Relaxed structures: AgF

In AgF, a fraction x of the Ag atoms was replaced by Li. Every composition used one cell of 8 atoms with 4 of these sites, and the atoms and the lattice relaxed.

LiAgF2 (P4/mmm), relaxed in PBEsol (Quantum ESPRESSO):
{"group": "P4/mmm", "cell": {"a": 4.029, "c": 2.832}, "sites": [["Ag", "1a", 0, 0, 0], ["F", "2e", 0, 0.5, 0.5], ["Li", "1c", 0.5, 0.5, 0]]}

Li3AgF4 (Im-3m), unstable to distortion according to a learned potential, relaxed in PBEsol (Quantum ESPRESSO):
{"group": "Im-3m", "cell": {"a": 5.473}, "sites": [["Ag", "2a", 0, 0, 0], ["F", "8c", 0.25, 0.25, 0.25], ["Li", "6b", 0, 0, 0.5]]}
